Relaxed structures: BaTiO3

A uniaxial stress strained BaTiO3 along [110]. Positive strain is tensile. The atoms and the rest of the lattice relaxed, so that the only stress is the imposed one.

BaTiO3 (Pm-3m), -0.5% uniaxial strain along [110], relaxed in PBEsol (Quantum ESPRESSO):
{"group": "Cmmm", "cell": {"a": 5.598, "b": 5.631, "c": 3.984}, "sites": [["Ba", "2a", 0, 0, 0], ["O", "2b", 0, 0.5, 0], ["O", "4f", 0.25, 0.25, 0.5], ["Ti", "2c", 0, 0.5, 0.5]]}

BaTiO3 (Pm-3m), +1% uniaxial strain along [110], other dimensions held, relaxed in PBEsol (Quantum ESPRESSO):
{"group": "Cmmm", "cell": {"a": 5.626, "b": 5.683, "c": 3.979}, "sites": [["Ba", "2a", 0, 0, 0], ["O", "2b", 0, 0.5, 0], ["O", "4f", 0.25, 0.25, 0.5], ["Ti", "2c", 0, 0.5, 0.5]]}
